Crystal record: Zr3Ir (Pm-3n)

This crystal was derived from Ti3Ir (Pm-3n) by replacing Ti by Zr.

Method
Our DFT code relaxed the cell in r2SCAN, with our DFT code's soft PAW datasets, plane waves to 500 eV, Gaussian smearing of 0.1 eV. That geometry also served for the hybrid HSE06 (our DFT code). A copy was also relaxed with PBEsol (our DFT code) and the machine-learned potential PET-OMat-S.

Computing times, on virtual CPUs of a shared AMD EPYC server
Method | k-points | One run
r2SCAN (our DFT code) | 8×8×8 | 42 s on 1 CPU
r2SCAN (GPAW) | 8×8×8 | not given
PBEsol (our DFT code) | 8×8×8 | 29 s on 1 CPU
rSCAN (GPAW) | 8×8×8 | not given
HSE06 (our DFT code) | 7×7×7 | 57 s on 8 CPUs
PET-OMat-S | n/a | under 1 s on 1 CPU
One run is the wall time to compute the 8-atom cell from scratch, at fixed geometry with those k-points, plus any analysis of its bands, orbitals and charges, which differs between methods.

HSE06 tends to make a metal's bands too wide and its moments too large, so a GGA is often nearer to measurement. The density of states is a broadened average over interpolated bands, and can be 20% or more from the value at the Fermi level itself.

Structure
The crystal is cubic (Pm-3n). Its primitive cell in extended XYZ format, in Å:
8
Lattice="5.4048 0 0 0 5.4048 0 0 0 5.4048" pbc="T T T"
Zr 1.351 0 2.702
Zr 4.054 0 2.702
Zr 2.702 4.054 0
Zr 2.702 1.351 0
Zr 0 2.702 4.054
Zr 0 2.702 1.351
Ir 0 0 0
Ir 2.702 2.702 2.702

Properties
Property | Method and value
Formation energy (eV/atom) | r2SCAN gives −0.476, PBEsol gives −0.461, PET-OMat-S gives −0.466
Volume per atom (Å³) | r2SCAN gives 19.74, PBEsol gives 19.12, PET-OMat-S gives 19.91
Density of states within 0.4 eV of E_F (states/eV per atom) | r2SCAN gives 1.15, HSE06 gives 0.96, PBEsol gives 1.16

It has no band gap in r2SCAN, and the states at the Fermi level are mainly Zr d. It has none in HSE06 either.

Stability
At 0 K, PBEsol finds it unstable against strain.